Relaxed structures: Ge

In pure Ge, every Ge atom was replaced by C or Sn. Each began in the structure of Ge, and the atoms and the lattice relaxed within its symmetry.

C (P63/mmc), relaxed in WC (Quantum ESPRESSO):
{"group": "P6_3/mmc", "cell": {"a": 2.512, "c": 8.286}, "sites": [["C", "4e", 0, 0, 0.093], ["C", "4f", "1/3", "2/3", 0.1555]]}
